Relaxed structures: BeS

A uniaxial stress strained BeS along [001]. Positive strain is tensile. The atoms and the rest of the lattice relaxed, so that the only stress is the imposed one.

BeS (F-43m), relaxed in PBEsol+D3(BJ)-ATM (our DFT code):
{"group": "F-43m", "cell": {"a": 4.802}, "sites": [["Be", "4a", 0, 0, 0], ["S", "4d", 0.25, 0.25, 0.75]]}

BeS (F-43m), -1% uniaxial strain along [001], relaxed in PBE (VASP):
{"group": "I-4m2", "cell": {"a": 3.458, "c": 4.828}, "sites": [["Be", "2a", 0, 0, 0], ["S", "2d", 0, 0.5, 0.75]]}

BeS (F-43m), -1% uniaxial strain along [001], relaxed in PBEsol+D3(BJ)-ATM (our DFT code):
{"group": "I-4m2", "cell": {"a": 3.406, "c": 4.754}, "sites": [["Be", "2a", 0, 0, 0], ["S", "2c", 0, 0.5, 0.25]]}

BeS (F-43m), -2% uniaxial strain along [001], relaxed in PBE (VASP):
{"group": "I-4m2", "cell": {"a": 3.469, "c": 4.779}, "sites": [["Be", "2a", 0, 0, 0], ["S", "2d", 0, 0.5, 0.75]]}

BeS (F-43m), -2% uniaxial strain along [001], relaxed in PBEsol+D3(BJ)-ATM (our DFT code):
{"group": "I-4m2", "cell": {"a": 3.416, "c": 4.706}, "sites": [["Be", "2a", 0, 0, 0], ["S", "2d", 0, 0.5, 0.75]]}

BeS (F-43m), -3% uniaxial strain along [001], relaxed in PBE (VASP):
{"group": "I-4m2", "cell": {"a": 3.479, "c": 4.731}, "sites": [["Be", "2a", 0, 0, 0], ["S", "2c", 0, 0.5, 0.25]]}

BeS (F-43m), -3% uniaxial strain along [001], relaxed in PBEsol+D3(BJ)-ATM (our DFT code):
{"group": "I-4m2", "cell": {"a": 3.427, "c": 4.658}, "sites": [["Be", "2a", 0, 0, 0], ["S", "2d", 0, 0.5, 0.75]]}

BeS (F-43m), -3% uniaxial strain along [001], relaxed in r2SCAN (our DFT code):
{"group": "I-4m2", "cell": {"a": 3.473, "c": 4.723}, "sites": [["Be", "2a", 0, 0, 0], ["S", "2c", 0, 0.5, 0.25]]}

BeS (F-43m), -3% uniaxial strain along [001], other dimensions held, relaxed in PBE (VASP):
{"group": "I-4m2", "cell": {"a": 3.449, "c": 4.731}, "sites": [["Be", "2a", 0, 0, 0], ["S", "2d", 0, 0.5, 0.75]]}

BeS (F-43m), -3% uniaxial strain along [001], other dimensions held, relaxed in PBEsol+D3(BJ)-ATM (our DFT code):
{"group": "I-4m2", "cell": {"a": 3.396, "c": 4.658}, "sites": [["Be", "2a", 0, 0, 0], ["S", "2c", 0, 0.5, 0.25]]}

BeS (F-43m), -3% uniaxial strain along [001], other dimensions held, relaxed in r2SCAN (our DFT code):
{"group": "I-4m2", "cell": {"a": 3.443, "c": 4.723}, "sites": [["Be", "2a", 0, 0, 0], ["S", "2d", 0, 0.5, 0.75]]}
